Relaxed structures from a DFT study of Cl on P's site in InP (F-43m)

They can include metastable forms, forms that only their symmetry keeps from distorting, and reference structures, such as a clean host or a free molecule. Many lattices were held, and may come from another functional.

A supercell with the defect (1 Cl, 32 In and 31 P atoms, charge +2), relaxed in r2SCAN:
64
Lattice="0 11.8937 0 -11.8937 0 0 0 0 11.8937" pbc="T T T"
In -5.918 -0.001 0.001
In -3.004 2.972 0.001
In -0.001 5.975 0.001
In -8.921 8.89 0.001
Cl -10.406 1.488 1.486
P -4.459 1.488 1.486
P -7.419 4.475 1.517
P -1.499 4.475 1.455
P -10.406 7.435 1.486
P -4.459 7.435 1.485
P -7.419 10.395 1.455
P -1.499 10.394 1.517
In -5.919 2.973 2.975
In -8.921 5.976 2.975
In -2.986 5.958 2.984
In -5.936 8.907 2.984
In -0.001 8.89 2.975
In -3.004 11.892 2.975
In -0.174 3.146 3.148
In -8.749 11.72 3.147
P -7.419 1.518 4.473
P -1.499 1.457 4.473
P -10.375 4.475 4.473
P -4.458 4.464 4.462
P -7.429 7.436 4.462
P -1.489 7.433 4.462
P -10.437 10.395 4.473
P -4.461 10.405 4.462
In -0.001 -0.001 5.977
In -8.921 2.973 5.977
In -2.986 2.982 5.96
In -5.944 5.95 5.952
In -0.011 5.958 5.96
In -8.912 8.908 5.96
In -2.979 8.915 5.952
In -5.936 11.883 5.96
P -10.406 1.488 7.432
P -4.459 1.488 7.433
P -7.429 4.464 7.434
P -1.489 4.464 7.431
P -10.406 7.435 7.433
P -4.459 7.435 7.432
P -7.429 10.405 7.431
P -1.489 10.405 7.434
In -8.921 -0.001 8.892
In -5.936 2.982 8.91
In -0.001 2.972 8.892
In -8.912 5.958 8.91
In -2.979 5.95 8.917
In -5.944 8.915 8.917
In -0.011 8.908 8.91
In -2.986 11.883 8.91
P -7.419 1.457 10.392
P -1.499 1.518 10.392
P -10.437 4.475 10.392
P -4.46 4.464 10.403
P -7.429 7.433 10.403
P -1.489 7.436 10.403
P -10.375 10.395 10.392
P -4.458 10.405 10.403
In -8.749 3.145 11.722
In -0.173 11.72 11.723
In -5.936 5.957 11.885
In -2.986 8.907 11.885

A supercell with the defect (1 Cl, 108 In and 107 P atoms, charge +2), relaxed in r2SCAN:
216
Lattice="0 17.8406 0 -17.8406 0 0 0 0 17.8406" pbc="T T T"
In -11.849 0.004 0.003
In -3.018 2.97 0.004
In -17.837 5.992 0.003
In -14.871 14.822 0.004
Cl -16.35 1.491 1.482
P -10.382 1.487 1.486
P -4.485 1.486 1.487
P -13.364 4.477 1.518
P -7.433 4.465 1.486
P -1.502 4.476 1.454
P -10.402 7.439 1.491
P -4.465 7.439 1.481
P -16.354 7.458 1.486
P -13.375 10.407 1.486
P -7.434 10.407 1.487
P -1.492 10.407 1.487
P -16.354 13.356 1.487
P -10.402 13.376 1.481
P -4.466 13.375 1.493
P -13.364 16.338 1.454
P -7.434 16.349 1.487
P -1.504 16.337 1.52
In -3.019 0.003 2.971
In -11.849 2.97 2.969
In -5.962 2.982 2.982
In -14.871 5.991 2.969
In -8.914 5.952 2.975
In -2.996 5.969 2.982
In -11.888 8.926 2.975
In -5.951 8.923 2.977
In -0.009 8.934 2.982
In -14.859 11.879 2.982
In -8.917 11.89 2.977
In -2.979 11.887 2.976
In -17.838 14.821 2.971
In -11.872 14.845 2.982
In -5.954 14.861 2.976
In -8.907 17.832 2.982
In -0.183 3.155 3.156
In -14.686 17.658 3.156
P -13.364 1.519 4.476
P -7.434 1.486 4.465
P -1.503 1.453 4.477
P -16.321 4.476 4.476
P -10.402 4.465 4.464
P -4.461 4.46 4.46
P -13.376 7.439 4.464
P -7.433 7.435 4.462
P -1.487 7.434 4.46
P -16.354 10.407 4.465
P -10.406 10.408 4.462
P -4.462 10.405 4.463
P -13.38 13.379 4.461
P -7.435 13.378 4.463
P -1.493 13.374 4.466
P -16.388 16.337 4.477
P -4.466 16.348 4.466
P -10.407 16.354 4.461
In -17.838 0.003 5.993
In -14.871 2.97 5.992
In -8.914 2.976 5.952
In -2.996 2.982 5.97
In -11.89 5.951 5.951
In -5.949 5.952 5.952
In -0.009 5.969 5.969
In -14.865 8.926 5.952
In -8.919 8.922 5.951
In -2.979 8.922 5.953
In -11.888 11.891 5.952
In -5.949 11.892 5.951
In -0.003 11.887 5.953
In -14.858 14.844 5.97
In -8.918 14.862 5.953
In -2.979 14.862 5.952
In -11.872 17.832 5.969
In -5.954 17.838 5.953
P -10.402 1.492 7.438
P -4.466 1.481 7.439
P -13.376 4.465 7.438
P -7.433 4.463 7.435
P -1.487 4.46 7.435
P -16.348 7.439 7.438
P -10.406 7.435 7.434
P -4.462 7.435 7.435
P -13.378 10.408 7.435
P -7.434 10.407 7.435
P -1.489 10.405 7.436
P -16.36 13.375 7.439
P -10.406 13.379 7.435
P -4.462 13.379 7.436
P -1.493 16.348 7.44
P -13.381 16.354 7.435
P -7.435 16.352 7.436
P -16.354 1.486 7.458
In -11.888 2.976 8.926
In -5.95 2.977 8.924
In -0.009 2.982 8.935
In -14.864 5.952 8.926
In -8.918 5.951 8.922
In -2.979 5.952 8.923
In -11.889 8.922 8.922
In -5.949 8.922 8.922
In -0.003 8.923 8.924
In -14.863 11.89 8.924
In -8.918 11.892 8.922
In -2.977 11.892 8.922
In -11.888 14.862 8.923
In -5.949 14.864 8.922
In -0.003 14.861 8.927
In -14.859 17.832 8.935
In -8.917 17.838 8.924
In -2.979 17.838 8.927
P -13.375 1.487 10.407
P -7.434 1.487 10.407
P -1.492 1.487 10.407
P -16.354 4.465 10.407
P -10.405 4.463 10.407
P -4.462 4.463 10.406
P -13.378 7.435 10.407
P -7.433 7.435 10.407
P -1.489 7.435 10.406
P -16.354 10.407 10.407
P -10.405 10.407 10.407
P -4.462 10.407 10.407
P -13.378 13.379 10.406
P -7.434 13.379 10.407
P -1.489 13.378 10.409
P -16.354 16.349 10.407
P -10.405 16.352 10.406
P -4.462 16.352 10.409
In -11.888 -0.002 11.888
In -14.858 2.982 11.879
In -8.917 2.978 11.89
In -2.979 2.976 11.888
In -11.888 5.953 11.891
In -5.948 5.951 11.892
In -0.002 5.952 11.888
In -14.863 8.924 11.89
In -8.918 8.923 11.891
In -2.977 8.922 11.892
In -11.889 11.892 11.892
In -5.949 11.892 11.892
In -0.003 11.89 11.891
In -14.865 14.862 11.888
In -8.919 14.863 11.892
In -2.979 14.862 11.892
In -5.951 17.838 11.891
In -0.009 17.832 11.88
P -16.354 1.487 13.356
P -10.402 1.482 13.375
P -4.465 1.492 13.375
P -13.38 4.461 13.379
P -7.434 4.463 13.379
P -1.491 4.465 13.375
P -16.359 7.439 13.375
P -10.405 7.436 13.379
P -4.461 7.435 13.38
P -13.378 10.407 13.379
P -7.433 10.407 13.379
P -1.489 10.408 13.379
P -16.348 13.376 13.375
P -10.406 13.38 13.38
P -4.462 13.379 13.379
P -13.375 16.35 13.375
P -7.433 16.352 13.379
P -1.487 16.354 13.38
In -14.87 0.004 14.823
In -17.837 2.97 14.822
In -11.871 2.983 14.845
In -14.857 5.97 14.845
In -0.009 14.845 14.845
In -2.996 17.832 14.845
In -8.914 -0.002 14.862
In -5.953 2.976 14.862
In -8.918 5.953 14.861
In -2.977 5.951 14.863
In -11.888 8.923 14.861
In -5.948 8.922 14.863
In -0.002 8.926 14.862
In -14.864 11.888 14.862
In -8.918 11.892 14.863
In -2.979 11.891 14.862
In -11.889 14.863 14.863
In -5.949 14.862 14.862
P -13.364 1.455 16.337
P -7.433 1.487 16.349
P -1.502 1.519 16.338
P -16.385 4.477 16.337
P -4.465 4.465 16.349
P -1.491 7.439 16.349
P -16.354 10.407 16.349
P -13.376 13.376 16.349
P -16.321 16.338 16.338
P -10.402 16.35 16.349
P -10.405 4.461 16.353
P -13.38 7.435 16.353
P -7.434 7.436 16.351
P -10.405 10.407 16.351
P -4.462 10.408 16.352
P -7.433 13.379 16.352
P -1.487 13.379 16.354
P -4.461 16.354 16.354
In -14.688 3.153 17.661
In -0.183 17.658 17.659
In -8.906 2.982 17.832
In -11.871 5.969 17.831
In -5.953 5.952 17.838
In -14.858 8.935 17.832
In -8.917 8.924 17.836
In -2.979 8.926 17.838
In -11.888 11.888 17.838
In -5.951 11.89 17.837
In -0.008 11.879 17.832
In -2.996 14.844 17.832
In -8.914 14.862 17.838
In -5.962 17.832 17.832

A supercell with the defect (1 Cl, 32 In and 31 P atoms, charge +2), relaxed in HSE06 with r2SCAN's correction to the forces for the k-mesh:
64
Lattice="0 11.8446 0 -11.8446 0 0 0 0 11.8446" pbc="T T T"
In -2.991 2.959 0.002
In -0.001 5.95 0.001
In -8.885 8.853 0.002
In -5.895 11.843 0.001
P -1.495 4.457 1.45
P -7.387 10.349 1.449
Cl -10.364 1.481 1.48
P -4.442 1.481 1.48
P -7.387 4.458 1.51
P -10.364 7.403 1.48
P -4.441 7.404 1.479
P -1.494 10.351 1.509
In -2.99 -0.001 2.962
In -5.895 2.96 2.962
In -2.974 5.935 2.971
In -8.884 5.95 2.963
In -5.91 8.87 2.971
In -0.001 8.855 2.962
In -0.18 3.14 3.141
In -8.705 11.665 3.14
P -4.44 4.446 4.444
P -7.399 7.405 4.444
P -1.482 7.403 4.444
P -4.442 10.362 4.444
P -7.387 1.512 4.456
P -1.494 1.452 4.456
P -10.333 4.458 4.456
P -10.393 10.35 4.456
In -2.974 2.97 5.936
In -5.919 5.926 5.927
In -0.01 5.935 5.936
In -8.875 8.87 5.936
In -2.966 8.878 5.928
In -5.91 11.835 5.935
In -0.001 -0.001 5.951
In -8.885 2.959 5.952
P -10.364 1.481 7.403
P -4.441 1.482 7.402
P -7.399 4.445 7.403
P -1.483 4.446 7.401
P -10.363 7.404 7.402
P -4.441 7.404 7.402
P -7.399 10.362 7.4
P -1.482 10.362 7.403
In -5.911 2.969 8.872
In -0.001 2.96 8.856
In -8.875 5.933 8.872
In -2.966 5.926 8.88
In -5.919 8.879 8.88
In -0.01 8.87 8.872
In -8.884 11.843 8.856
In -2.974 11.835 8.871
P -7.387 1.451 10.348
P -1.495 1.512 10.349
P -10.394 4.457 10.349
P -10.333 10.35 10.348
P -4.442 4.445 10.36
P -7.399 7.403 10.36
P -1.483 7.405 10.36
P -4.44 10.362 10.36
In -8.704 3.14 11.665
In -0.179 11.665 11.666
In -5.911 5.934 11.836
In -2.974 8.871 11.836

A supercell with the defect (1 Cl, 32 In and 31 P atoms, charge +2), relaxed in PBEsol with r2SCAN's correction to the forces for the k-mesh:
64
Lattice="0 11.8636 0 -11.8636 0 0 0 0 11.8636" pbc="T T T"
In -2.998 2.966 0
In -0.001 5.961 0.001
In -8.898 8.867 0
In -5.903 11.862 0.001
P -1.497 4.465 1.448
P -7.399 10.367 1.449
Cl -10.377 1.487 1.479
P -4.448 1.484 1.482
P -7.399 4.464 1.515
P -10.38 7.416 1.482
P -4.448 7.416 1.481
P -1.497 10.367 1.517
In -5.903 2.966 2.967
In -2.977 5.941 2.975
In -8.898 5.961 2.967
In -5.923 8.886 2.975
In -0.002 8.866 2.968
In -2.998 11.861 2.968
In -0.17 3.133 3.136
In -8.731 11.694 3.136
P -1.497 1.449 4.463
P -7.399 1.517 4.462
P -10.346 4.465 4.462
P -4.446 4.454 4.452
P -7.41 7.418 4.451
P -1.487 7.413 4.452
P -10.414 10.367 4.463
P -4.451 10.377 4.452
In -2.976 2.974 5.942
In -5.928 5.935 5.937
In -0.009 5.941 5.943
In -8.89 8.887 5.943
In -2.972 8.892 5.938
In -5.922 11.854 5.943
In -8.898 2.966 5.963
In -0.002 11.862 5.965
P -10.38 1.484 7.414
P -4.448 1.484 7.414
P -7.41 4.454 7.415
P -1.486 4.454 7.412
P -10.379 7.416 7.414
P -4.448 7.416 7.414
P -7.41 10.378 7.412
P -1.486 10.377 7.417
In -5.923 2.974 8.889
In -0.001 2.966 8.869
In -8.889 5.941 8.888
In -2.971 5.936 8.894
In -5.928 8.893 8.894
In -0.009 8.887 8.889
In -8.898 11.862 8.868
In -2.977 11.854 8.889
P -7.399 1.451 10.365
P -1.497 1.518 10.365
P -10.413 4.465 10.365
P -4.449 4.454 10.375
P -7.41 7.414 10.376
P -1.486 7.418 10.376
P -10.346 10.368 10.365
P -4.446 10.378 10.376
In -8.733 3.131 11.698
In -0.17 11.694 11.697
In -5.923 5.941 11.855
In -2.976 8.887 11.855
